Relaxed structures: Mg3ZnO4

Biaxial strain was applied to Mg3ZnO4 in the (0001) plane. Positive strain is tensile. The atoms and the rest of the lattice relaxed, so that the only stress is the imposed one.

Mg3ZnO4 (R3m), relaxed in PBE (VASP):
{"group": "R3m", "cell": {"a": 3.007, "c": 60.236}, "sites": [["Mg", "3a", 0, 0, 0.0002], ["Mg", "3a", 0, 0, 0.0841], ["Mg", "3a", 0, 0, 0.3755], ["Mg", "3a", 0, 0, 0.6249], ["Mg", "3a", 0, 0, 0.7915], ["Mg", "3a", 0, 0, 0.9162], ["O", "3a", 0, 0, 0.1447], ["O", "3a", 0, 0, 0.2698], ["O", "3a", 0, 0, 0.3132], ["O", "3a", 0, 0, 0.4378], ["O", "3a", 0, 0, 0.563], ["O", "3a", 0, 0, 0.6871], ["O", "3a", 0, 0, 0.7305], ["O", "3a", 0, 0, 0.8538], ["Zn", "3a", 0, 0, 0.2083], ["Zn", "3a", 0, 0, 0.4994]]}

Mg3ZnO4 (R3m), -1% biaxial strain in the (0001) plane, relaxed in PBE (VASP):
{"group": "R3m", "cell": {"a": 2.977, "c": 60.455}, "sites": [["Mg", "3a", 0, 0, 0.0836], ["Mg", "3a", 0, 0, 0.2087], ["Mg", "3a", 0, 0, 0.375], ["Mg", "3a", 0, 0, 0.6246], ["Mg", "3a", 0, 0, 0.916], ["Mg", "3a", 0, 0, 0.9998], ["O", "3a", 0, 0, 0.1461], ["O", "3a", 0, 0, 0.2696], ["O", "3a", 0, 0, 0.3129], ["O", "3a", 0, 0, 0.4368], ["O", "3a", 0, 0, 0.5624], ["O", "3a", 0, 0, 0.6868], ["O", "3a", 0, 0, 0.73], ["O", "3a", 0, 0, 0.8555], ["Zn", "3a", 0, 0, 0.5007], ["Zn", "3a", 0, 0, 0.7916]]}

Mg3ZnO4 (R3m), +1% biaxial strain in the (0001) plane, relaxed in PBE (VASP):
{"group": "R3m", "cell": {"a": 3.037, "c": 60.018}, "sites": [["Mg", "3a", 0, 0, 0.0001], ["Mg", "3a", 0, 0, 0.0843], ["Mg", "3a", 0, 0, 0.3755], ["Mg", "3a", 0, 0, 0.6248], ["Mg", "3a", 0, 0, 0.7917], ["Mg", "3a", 0, 0, 0.916], ["O", "3a", 0, 0, 0.1448], ["O", "3a", 0, 0, 0.2696], ["O", "3a", 0, 0, 0.3132], ["O", "3a", 0, 0, 0.4379], ["O", "3a", 0, 0, 0.5628], ["O", "3a", 0, 0, 0.6871], ["O", "3a", 0, 0, 0.7307], ["O", "3a", 0, 0, 0.8538], ["Zn", "3a", 0, 0, 0.2082], ["Zn", "3a", 0, 0, 0.4995]]}

Mg3ZnO4 (R3m), +2% biaxial strain in the (0001) plane, relaxed in PBE (VASP):
{"group": "R3m", "cell": {"a": 3.067, "c": 59.804}, "sites": [["Mg", "3a", 0, 0, 0.0001], ["Mg", "3a", 0, 0, 0.0844], ["Mg", "3a", 0, 0, 0.3756], ["Mg", "3a", 0, 0, 0.6246], ["Mg", "3a", 0, 0, 0.7918], ["Mg", "3a", 0, 0, 0.9158], ["O", "3a", 0, 0, 0.145], ["O", "3a", 0, 0, 0.2694], ["O", "3a", 0, 0, 0.3132], ["O", "3a", 0, 0, 0.4381], ["O", "3a", 0, 0, 0.5627], ["O", "3a", 0, 0, 0.6871], ["O", "3a", 0, 0, 0.7308], ["O", "3a", 0, 0, 0.8538], ["Zn", "3a", 0, 0, 0.2081], ["Zn", "3a", 0, 0, 0.4995]]}

Mg3ZnO4 (R3m), +2% biaxial strain in the (0001) plane, other dimensions held, relaxed in PBE (VASP):
{"group": "R3m", "cell": {"a": 3.067, "c": 60.236}, "sites": [["Mg", "3a", 0, 0, 0.0001], ["Mg", "3a", 0, 0, 0.0844], ["Mg", "3a", 0, 0, 0.3756], ["Mg", "3a", 0, 0, 0.6247], ["Mg", "3a", 0, 0, 0.7918], ["Mg", "3a", 0, 0, 0.9159], ["O", "3a", 0, 0, 0.1449], ["O", "3a", 0, 0, 0.2695], ["O", "3a", 0, 0, 0.3132], ["O", "3a", 0, 0, 0.438], ["O", "3a", 0, 0, 0.5627], ["O", "3a", 0, 0, 0.6871], ["O", "3a", 0, 0, 0.7307], ["O", "3a", 0, 0, 0.8538], ["Zn", "3a", 0, 0, 0.2081], ["Zn", "3a", 0, 0, 0.4995]]}
